Relaxed structures: Bi3SbSe3Te3

In Bi3SbSe3Te3, every Sb atom was replaced by As or In. Each began in the structure of Bi3SbSe3Te3, and the atoms and the lattice relaxed within its symmetry.

Bi3AsSe3Te3 (R3m), held on the lattice of Bi3SbSe3Te3, relaxed in PBE+D3(BJ):
{"group": "R3m", "cell": {"a": 4.236, "c": 58.354}, "sites": [["As", "3a", 0, 0, 0.2013], ["Bi", "3a", 0, 0, 0.2988], ["Bi", "3a", 0, 0, 0.6971], ["Bi", "3a", 0, 0, 0.8009], ["Se", "3a", 0, 0, 0.1073], ["Se", "3a", 0, 0, 0.6054], ["Se", "3a", 0, 0, 0.9973], ["Te", "3a", 0, 0, 0.3947], ["Te", "3a", 0, 0, 0.5036], ["Te", "3a", 0, 0, 0.8937]]}
